Relaxed structures: MgAl2O4

In MgAl2O4, one Al atom in 8 (6-fold site) was replaced by Si or Zn. All runs used one cell of 28 atoms, in which the atoms and the lattice relaxed.

Si substituting for Al (6-fold site) in MgAl2O4 (Imma), 1 in 8, relaxed in PBE:
{"group": "P2/m", "cell": {"a": 5.76, "b": 5.775, "c": 8.131, "beta": 90.44}, "sites": [["Al", "1c", 0, 0, 0.5], ["Al", "1e", 0.5, 0.5, 0], ["Al", "1g", 0.5, 0, 0.5], ["Al", "2m", 0.2583, 0, 0.8692], ["Al", "2n", 0.2489, 0.5, 0.6341], ["Mg", "4o", 0.2492, 0.2489, 0.2508], ["O", "2m", 0.003, 0, 0.7364], ["O", "2m", 0.4961, 0, 0.2685], ["O", "2n", 0.0003, 0.5, 0.227], ["O", "2n", 0.4999, 0.5, 0.2335], ["O", "4o", 0.2362, 0.278, 0.9975], ["O", "4o", 0.2476, 0.2364, 0.5037], ["Si", "1b", 0, 0.5, 0]]}

Zn substituting for Al (6-fold site) in MgAl2O4 (Imma), 1 in 8, spin-polarized, relaxed in PBE:
{"group": "P2/m", "cell": {"a": 5.819, "b": 5.759, "c": 8.147, "beta": 90.91}, "sites": [["Al", "1c", 0, 0, 0.5], ["Al", "1e", 0.5, 0.5, 0], ["Al", "1g", 0.5, 0, 0.5], ["Al", "2m", 0.2586, 0, 0.8608], ["Al", "2n", 0.2544, 0.5, 0.6308], ["Mg", "4o", 0.2478, 0.2492, 0.2485], ["O", "2m", 0.0021, 0, 0.7348], ["O", "2m", 0.495, 0, 0.2692], ["O", "2n", 0.0013, 0.5, 0.2486], ["O", "2n", 0.4969, 0.5, 0.236], ["O", "4o", 0.2505, 0.2341, 0.5031], ["O", "4o", 0.2674, 0.2551, 0.9953], ["Zn", "1b", 0, 0.5, 0]]}
